Relaxed structures: InGa3As2Sb2

In InGa3As2Sb2, every As atom was replaced by N or P. Each began in the structure of InGa3As2Sb2, and the atoms and the lattice relaxed within its symmetry.

InGa3As2Sb2 (R3m), relaxed in LDA (CP2K):
{"group": "R3m", "cell": {"a": 4.21, "c": 41.245}, "sites": [["As", "3a", 0, 0, 0.3136], ["As", "3a", 0, 0, 0.5611], ["Ga", "3a", 0, 0, 0.5022], ["Ga", "3a", 0, 0, 0.7502], ["Ga", "3a", 0, 0, 0.9977], ["In", "3a", 0, 0, 0.25], ["Sb", "3a", 0, 0, 0.0615], ["Sb", "3a", 0, 0, 0.8136]]}

InGa3N2Sb2 (R3m), unstable to distortion according to a learned potential, relaxed in LDA (CP2K):
{"group": "R3m", "cell": {"a": 3.777, "c": 38.713}, "sites": [["Ga", "3a", 0, 0, 0.0166], ["Ga", "3a", 0, 0, 0.2481], ["Ga", "3a", 0, 0, 0.4814], ["In", "3a", 0, 0, 0.7496], ["N", "3a", 0, 0, 0.4324], ["N", "3a", 0, 0, 0.6938], ["Sb", "3a", 0, 0, 0.1813], ["Sb", "3a", 0, 0, 0.9468]]}

InGa3P2Sb2 (R3m), relaxed in PBE (VASP):
{"group": "R3m", "cell": {"a": 4.231, "c": 41.467}, "sites": [["Ga", "3a", 0, 0, 0.0047], ["Ga", "3a", 0, 0, 0.2497], ["Ga", "3a", 0, 0, 0.495], ["In", "3a", 0, 0, 0.7503], ["P", "3a", 0, 0, 0.4376], ["P", "3a", 0, 0, 0.6878], ["Sb", "3a", 0, 0, 0.1853], ["Sb", "3a", 0, 0, 0.9397]]}

InGa3P2Sb2 (R3m), relaxed in LDA (CP2K):
{"group": "R3m", "cell": {"a": 4.135, "c": 40.533}, "sites": [["Ga", "3a", 0, 0, 0.5047], ["Ga", "3a", 0, 0, 0.7503], ["Ga", "3a", 0, 0, 0.9955], ["In", "3a", 0, 0, 0.2499], ["P", "3a", 0, 0, 0.3125], ["P", "3a", 0, 0, 0.5623], ["Sb", "3a", 0, 0, 0.0603], ["Sb", "3a", 0, 0, 0.8146]]}

InGa3P2Sb2 (R3m), held on the lattice of InGa3As2Sb2, relaxed in PBE (VASP):
{"group": "R3m", "cell": {"a": 4.315, "c": 42.264}, "sites": [["Ga", "3a", 0, 0, 0.505], ["Ga", "3a", 0, 0, 0.7504], ["Ga", "3a", 0, 0, 0.9954], ["In", "3a", 0, 0, 0.2496], ["P", "3a", 0, 0, 0.3119], ["P", "3a", 0, 0, 0.5622], ["Sb", "3a", 0, 0, 0.0605], ["Sb", "3a", 0, 0, 0.8149]]}

InGa3P2Sb2 (R3m), held on the lattice of InGa3As2Sb2, relaxed in LDA (CP2K):
{"group": "R3m", "cell": {"a": 4.21, "c": 41.245}, "sites": [["Ga", "3a", 0, 0, 0.5047], ["Ga", "3a", 0, 0, 0.7503], ["Ga", "3a", 0, 0, 0.9956], ["In", "3a", 0, 0, 0.2497], ["P", "3a", 0, 0, 0.3122], ["P", "3a", 0, 0, 0.5621], ["Sb", "3a", 0, 0, 0.0605], ["Sb", "3a", 0, 0, 0.8148]]}
